Relaxed structures: KBiZr2O6

Hydrostatic pressure was applied to KBiZr2O6. The atoms and the lattice relaxed at each pressure.

KBiZr2O6 (Pmm2), at 2.5 GPa, relaxed in PBE (VASP):
{"group": "Pmm2", "cell": {"a": 4.117, "b": 8.369, "c": 4.216}, "sites": [["Bi", "1d", 0.5, 0.5, 0.2921], ["K", "1c", 0.5, 0, 0.4115], ["O", "1a", 0, 0, 0.938], ["O", "1b", 0, 0.5, 0.0123], ["O", "2g", 0, 0.256, 0.4401], ["O", "2h", 0.5, 0.2869, 0.9628], ["Zr", "2g", 0, 0.2429, 0.9102]]}

KBiZr2O6 (Pmm2), at 5 GPa, relaxed in PBE (VASP):
{"group": "Pmm2", "cell": {"a": 4.092, "b": 8.325, "c": 4.187}, "sites": [["Bi", "1d", 0.5, 0.5, 0.2974], ["K", "1c", 0.5, 0, 0.4124], ["O", "1a", 0, 0, 0.9381], ["O", "1b", 0, 0.5, 0.0119], ["O", "2g", 0, 0.2566, 0.4377], ["O", "2h", 0.5, 0.2873, 0.9618], ["Zr", "2g", 0, 0.2431, 0.9106]]}

KBiZr2O6 (Pmm2), at 10 GPa, relaxed in PBE (VASP):
{"group": "Pmm2", "cell": {"a": 4.045, "b": 8.242, "c": 4.143}, "sites": [["Bi", "1d", 0.5, 0.5, 0.3067], ["K", "1c", 0.5, 0, 0.4133], ["O", "1a", 0, 0, 0.9392], ["O", "1b", 0, 0.5, 0.0118], ["O", "2g", 0, 0.2576, 0.4341], ["O", "2h", 0.5, 0.2881, 0.9602], ["Zr", "2g", 0, 0.2434, 0.9102]]}
